Relaxed structures: Na2CO3

The amount of B in Na2CO3 was varied, by putting it in place of one C atom in cells of 48 and 24 atoms. In each cell the atoms and the lattice relaxed.

Na2CO3 (C2/m), relaxed in r2SCAN:
{"group": "C2/m", "cell": {"a": 8.812, "b": 5.276, "c": 5.951, "beta": 103.08}, "sites": [["C", "4i", 0.1638, 0.5, 0.2494], ["Na", "2a", 0, 0, 0], ["Na", "2c", 0, 0, 0.5], ["Na", "4i", 0.1688, 0.5, 0.7401], ["O", "4i", 0.2126, 0, 0.8313], ["O", "8j", 0.1016, 0.2892, 0.2912]]}

B substituting for C in Na2CO3 (C2/m), 12.5% B, spin-polarized, relaxed in r2SCAN:
48
Lattice="1.3591 5.2996 -5.7939 1.3591 -5.2996 -5.7939 -8.8274 0 0.0002" pbc="T T T"
O 0.601 0 -10.609
Na -3.55 0 -10.056
C -0.595 0 -10.135
O -1.197 -1.113 -9.888
O -1.197 1.113 -9.888
Na -6.771 0 -8.676
O 0.87 -1.541 -7.471
O -3.546 -1.173 -7.526
O -3.546 1.173 -7.526
O 0.87 1.541 -7.471
Na -5.63 -2.743 -7.321
Na -1.188 0 -7.298
Na -5.63 2.743 -7.321
C 0.262 -2.653 -7.236
B -4.156 0 -7.243
C 0.262 2.653 -7.236
O -0.934 -2.652 -6.764
O -0.934 2.652 -6.764
O -5.4 0 -6.697
Na -3.05 -2.641 -5.797
Na 1.344 0 -5.767
Na -3.05 2.641 -5.797
O -5.177 -2.657 -4.833
O -0.749 0 -4.821
O -5.177 2.657 -4.833
C -6.37 -2.652 -4.354
C -1.947 0 -4.351
C -6.37 2.652 -4.354
Na -0.481 -2.663 -4.283
Na -4.911 0 -4.294
Na -0.481 2.663 -4.283
O -6.997 -3.76 -4.15
O -6.952 -1.538 -4.062
O -2.55 -1.112 -4.108
O -2.55 1.112 -4.108
O -6.952 1.538 -4.062
O -6.997 3.76 -4.15
Na -3.729 -2.624 -2.908
Na 0.666 0 -2.907
Na -3.729 2.624 -2.908
O -0.499 -1.534 -1.698
O -4.9 -1.11 -1.665
O -4.9 1.11 -1.665
O -0.499 1.534 -1.698
Na -2.572 0 -1.5
C -5.511 0 -1.438
O -6.721 0 -1
Na -0.009 0 -0.01

B substituting for C in Na2CO3 (C2/m), 25% B, spin-polarized, relaxed in r2SCAN:
24
Lattice="0 -5.3246 0 -3.0574 2.6623 -5.7845 5.7886 2.6623 -5.7903" pbc="T T T"
O 3.222 1.55 -9.889
O 3.222 3.775 -9.889
Na 2.047 0 -8.684
O 0.882 -1.549 -7.469
O 0.882 1.549 -7.469
Na -1.182 0 -7.282
Na 3.191 2.662 -7.341
B 4.687 0 -7.229
C 0.278 2.662 -7.224
O -0.916 2.662 -6.752
O 3.434 0 -6.707
Na 1.34 0 -5.769
Na -3.04 2.662 -5.791
O 3.659 -2.662 -4.824
O -0.77 0 -4.828
Na -0.495 -2.662 -4.251
C 2.467 -2.662 -4.342
C -1.963 0 -4.348
Na 3.937 0 -4.291
O 1.865 -1.551 -4.09
O 1.865 1.551 -4.09
Na 0.7 0 -2.907
O -0.479 -3.83 -1.713
O -0.479 -1.494 -1.713
